Relaxed structures: CoPt2Ni

One point defect at a time was put into CoPt2Ni: Ni vacancy; Pt vacancy (site 1 of 2). The perfect cell has 32 atoms. Its lattice was held, and the atoms relaxed.

CoPt2Ni (P2/m), spin-polarized, relaxed in PBEsol:
{"group": "P2/m", "cell": {"a": 5.345, "b": 2.672, "c": 7.707, "beta": 110.29}, "sites": [["Co", "2m", 0.1241, 0, 0.2484], ["Ni", "2m", 0.3741, 0, 0.7485], ["Pt", "1f", 0, 0.5, 0.5], ["Pt", "1h", 0.5, 0.5, 0.5], ["Pt", "2n", 0.2499, 0.5, 0.0001]]}

A neutral Ni vacancy in CoPt2Ni (P2/m), 32-atom cell, spin-polarized, relaxed in PBEsol:
31
Lattice="5.3446 0 5.3446 -5.3446 0 5.3446 2.6723 -7.2294 0" pbc="T T T"
Pt 1.337 -3.607 1.339
Pt -1.335 -0.006 1.339
Ni -0.001 -5.409 2.67
Co 2.673 -5.433 2.673
Co 0 -1.788 2.684
Ni 2.673 -1.818 2.661
Pt -1.325 -7.199 4.019
Pt 1.325 -7.199 4.02
Pt -1.327 -3.645 4.023
Pt 1.325 -3.649 4.022
Pt 4.008 -3.61 4.004
Pt 1.335 -0.007 4.006
Co -2.701 -5.437 5.345
Co 2.702 -5.435 5.345
Ni 5.346 -5.411 5.345
Ni -2.662 -1.806 5.345
Co -0.008 -1.813 5.345
Ni 2.662 -1.825 5.345
Co 5.353 -1.792 5.345
Pt -1.325 -7.199 6.67
Pt 1.325 -7.199 6.669
Pt -1.327 -3.645 6.667
Pt 1.325 -3.649 6.667
Pt 4.008 -3.61 6.685
Pt 1.335 -0.007 6.684
Ni -0.001 -5.409 8.019
Co 2.673 -5.433 8.016
Co 0 -1.788 8.005
Ni 2.673 -1.818 8.028
Pt 1.337 -3.607 9.35
Pt -1.335 -0.006 9.35

A neutral Pt vacancy (site 1 of 2) in CoPt2Ni (P2/m), 32-atom cell, spin-polarized, relaxed in PBEsol:
31
Lattice="5.3446 0 5.3446 -5.3446 0 5.3446 2.6723 -7.2294 0" pbc="T T T"
Pt 1.342 -3.6 1.336
Ni 2.71 -1.78 2.64
Ni 0.004 -5.42 2.673
Co 2.667 -5.432 2.657
Co -0.006 -1.793 2.663
Pt -1.349 -3.627 4.009
Pt 1.325 -3.605 4.014
Pt 3.996 -3.627 4.008
Pt -4.008 0.001 4.012
Pt 1.336 0.001 4.005
Pt -1.334 0.001 4.068
Ni 5.349 -5.42 5.344
Ni 2.676 -1.814 5.338
Co 2.65 -5.466 5.376
Co -2.678 -5.432 5.36
Ni 0.032 -5.442 5.37
Ni -2.635 -1.78 5.376
Co -0.023 -1.77 5.375
Co 5.339 -1.793 5.354
Pt -1.29 -7.226 6.681
Pt -1.329 -3.605 6.681
Pt 1.341 -3.634 6.681
Pt 4.012 -3.618 6.681
Pt 1.269 -0.004 6.681
Pt 4.006 -0.002 6.681
Co 2.65 -5.466 7.985
Ni 0.032 -5.442 7.991
Co -0.023 -1.77 7.986
Ni 2.676 -1.814 8.024
Pt 1.325 -3.605 9.348
Pt -1.334 0.001 9.294
